Relaxed structures: InGaAl4P6

A uniaxial stress strained InGaAl4P6 along [010]. Positive strain is tensile. Indices refer to the conventional cell of the ordered crystal (C222). On the tetragonal axes of the simpler crystal in which In and Ga aren't told apart, [010] is of the type <001>. The atoms and the rest of the lattice relaxed, so that the only stress is the imposed one.

InGaAl4P6 (C222), -1.5% uniaxial strain along [010], relaxed in PBEsol (VASP):
{"group": "C222", "cell": {"a": 5.566, "b": 16.291, "c": 5.567}, "sites": [["Al", "4g", 0, 0.1674, 0], ["Al", "4h", 0, 0.3306, 0.5], ["Ga", "2d", 0, 0, 0.5], ["In", "2b", 0, 0.5, 0], ["P", "4k", 0.25, 0.25, 0.7549], ["P", "8l", 0.2385, 0.0878, 0.2632]]}

InGaAl4P6 (C222), -0.75% uniaxial strain along [010], relaxed in PBEsol (VASP):
{"group": "C222", "cell": {"a": 5.552, "b": 16.415, "c": 5.552}, "sites": [["Al", "4g", 0, 0.1674, 0], ["Al", "4h", 0, 0.3306, 0.5], ["Ga", "2d", 0, 0, 0.5], ["In", "2b", 0, 0.5, 0], ["P", "4k", 0.25, 0.25, 0.7549], ["P", "8l", 0.2385, 0.0877, 0.2632]]}

InGaAl4P6 (C222), +0.75% uniaxial strain along [010], relaxed in PBEsol (VASP):
{"group": "C222", "cell": {"a": 5.524, "b": 16.663, "c": 5.524}, "sites": [["Al", "4g", 0, 0.1674, 0], ["Al", "4h", 0, 0.3308, 0.5], ["Ga", "2d", 0, 0, 0.5], ["In", "2b", 0, 0.5, 0], ["P", "4k", 0.25, 0.25, 0.7548], ["P", "8l", 0.2385, 0.0876, 0.2631]]}

InGaAl4P6 (C222), +1.5% uniaxial strain along [010], relaxed in PBEsol (VASP):
{"group": "C222", "cell": {"a": 5.51, "b": 16.787, "c": 5.511}, "sites": [["Al", "4g", 0, 0.1674, 0], ["Al", "4h", 0, 0.3308, 0.5], ["Ga", "2d", 0, 0, 0.5], ["In", "2b", 0, 0.5, 0], ["P", "4k", 0.25, 0.25, 0.7547], ["P", "8l", 0.2385, 0.0875, 0.2631]]}

InGaAl4P6 (C222), +1.5% uniaxial strain along [010], other dimensions held, relaxed in PBEsol (VASP):
{"group": "C222", "cell": {"a": 5.537, "b": 16.787, "c": 5.538}, "sites": [["Al", "4g", 0, 0.1674, 0], ["Al", "4h", 0, 0.3308, 0.5], ["Ga", "2d", 0, 0, 0.5], ["In", "2b", 0, 0.5, 0], ["P", "4k", 0.25, 0.25, 0.7546], ["P", "8l", 0.2385, 0.0875, 0.263]]}
